Relaxed structures: AgLiHgSiSe4

In AgLiHgSiSe4, every Se atom was replaced by S or Te. Each began in the structure of AgLiHgSiSe4, and the atoms and the lattice relaxed within its symmetry.

AgLiHgSiSe4 (I-4), relaxed in HSE06 (our DFT code):
{"group": "I-4", "cell": {"a": 5.794, "c": 11.906}, "sites": [["Ag", "2a", 0, 0, 0], ["Hg", "2d", 0, 0.5, 0.75], ["Li", "2b", 0, 0, 0.5], ["Se", "8g", 0.2101, 0.2713, 0.3682], ["Si", "2c", 0, 0.5, 0.25]]}

AgLiHgSiSe4 (I-4), relaxed in PBEsol (our DFT code):
{"group": "I-4", "cell": {"a": 5.758, "c": 11.71}, "sites": [["Ag", "2a", 0, 0, 0], ["Hg", "2d", 0, 0.5, 0.75], ["Li", "2b", 0, 0, 0.5], ["Se", "8g", 0.2135, 0.2716, 0.371], ["Si", "2c", 0, 0.5, 0.25]]}

AgLiHgSiSe4 (I-4), relaxed in r2SCAN (our DFT code):
{"group": "I-4", "cell": {"a": 5.809, "c": 11.805}, "sites": [["Ag", "2a", 0, 0, 0], ["Hg", "2d", 0, 0.5, 0.75], ["Li", "2b", 0, 0, 0.5], ["Se", "8g", 0.21, 0.2722, 0.3694], ["Si", "2c", 0, 0.5, 0.25]]}

AgLiHgSiSe4 (I-4), relaxed in PBEsol+D3(BJ) (SIESTA):
{"group": "I-4", "cell": {"a": 5.733, "c": 11.567}, "sites": [["Ag", "2a", 0, 0, 0], ["Hg", "2d", 0, 0.5, 0.75], ["Li", "2b", 0, 0, 0.5], ["Se", "8g", 0.211, 0.2667, 0.3728], ["Si", "2c", 0, 0.5, 0.25]]}

AgLiHgSiS4 (I-4), relaxed in PBEsol (our DFT code):
{"group": "I-4", "cell": {"a": 5.472, "c": 11.175}, "sites": [["Ag", "2a", 0, 0, 0], ["Hg", "2d", 0, 0.5, 0.75], ["Li", "2b", 0, 0, 0.5], ["S", "8g", 0.2087, 0.2743, 0.3684], ["Si", "2c", 0, 0.5, 0.25]]}

AgLiHgSiS4 (I-4), relaxed in r2SCAN (our DFT code):
{"group": "I-4", "cell": {"a": 5.528, "c": 11.243}, "sites": [["Ag", "2a", 0, 0, 0], ["Hg", "2d", 0, 0.5, 0.75], ["Li", "2b", 0, 0, 0.5], ["S", "8g", 0.2046, 0.2745, 0.3669], ["Si", "2c", 0, 0.5, 0.25]]}

AgLiHgSiS4 (I-4), relaxed in PBEsol+D3(BJ) (SIESTA):
{"group": "I-4", "cell": {"a": 5.451, "c": 10.984}, "sites": [["Ag", "2a", 0, 0, 0], ["Hg", "2d", 0, 0.5, 0.75], ["Li", "2b", 0, 0, 0.5], ["S", "8g", 0.2066, 0.2703, 0.3709], ["Si", "2c", 0, 0.5, 0.25]]}

AgLiHgSiTe4 (I-4), relaxed in PBEsol (our DFT code):
{"group": "I-4", "cell": {"a": 6.203, "c": 12.493}, "sites": [["Ag", "2a", 0, 0, 0], ["Hg", "2d", 0, 0.5, 0.75], ["Li", "2b", 0, 0, 0.5], ["Si", "2c", 0, 0.5, 0.25], ["Te", "8g", 0.2242, 0.2687, 0.3743]]}

AgLiHgSiTe4 (I-4), relaxed in r2SCAN (our DFT code):
{"group": "I-4", "cell": {"a": 6.261, "c": 12.668}, "sites": [["Ag", "2a", 0, 0, 0], ["Hg", "2d", 0, 0.5, 0.75], ["Li", "2b", 0, 0, 0.5], ["Si", "2c", 0, 0.5, 0.25], ["Te", "8g", 0.2218, 0.27, 0.3726]]}

AgLiHgSiTe4 (I-4), relaxed in PBEsol+D3(BJ) (SIESTA):
{"group": "I-4", "cell": {"a": 6.153, "c": 12.357}, "sites": [["Ag", "2a", 0, 0, 0], ["Hg", "2d", 0, 0.5, 0.75], ["Li", "2b", 0, 0, 0.5], ["Si", "2c", 0, 0.5, 0.25], ["Te", "8g", 0.2224, 0.2638, 0.3757]]}

AgLiHgSiS4 (I-4), held on the lattice of AgLiHgSiSe4, relaxed in HSE06 (our DFT code):
{"group": "I-4", "cell": {"a": 5.794, "c": 11.905}, "sites": [["Ag", "2a", 0, 0, 0], ["Hg", "2d", 0, 0.5, 0.75], ["Li", "2b", 0, 0, 0.5], ["S", "8g", 0.208, 0.2838, 0.3597], ["Si", "2c", 0, 0.5, 0.25]]}

AgLiHgSiS4 (I-4), held on the lattice of AgLiHgSiSe4, relaxed in PBEsol (our DFT code):
{"group": "I-4", "cell": {"a": 5.758, "c": 11.71}, "sites": [["Ag", "2a", 0, 0, 0], ["Hg", "2d", 0, 0.5, 0.75], ["Li", "2b", 0, 0, 0.5], ["S", "8g", 0.2133, 0.7141, 0.1373], ["Si", "2c", 0, 0.5, 0.25]]}

AgLiHgSiS4 (I-4), held on the lattice of AgLiHgSiSe4, relaxed in r2SCAN (our DFT code):
{"group": "I-4", "cell": {"a": 5.809, "c": 11.805}, "sites": [["Ag", "2a", 0, 0, 0], ["Hg", "2d", 0, 0.5, 0.75], ["Li", "2b", 0, 0, 0.5], ["S", "8g", 0.2083, 0.2858, 0.3612], ["Si", "2c", 0, 0.5, 0.25]]}

AgLiHgSiS4 (I-4), held on the lattice of AgLiHgSiSe4, relaxed in PBEsol+D3(BJ) (SIESTA):
{"group": "I-4", "cell": {"a": 5.733, "c": 11.567}, "sites": [["Ag", "2a", 0, 0, 0], ["Hg", "2d", 0, 0.5, 0.75], ["Li", "2b", 0, 0, 0.5], ["S", "8g", 0.213, 0.282, 0.365], ["Si", "2c", 0, 0.5, 0.25]]}
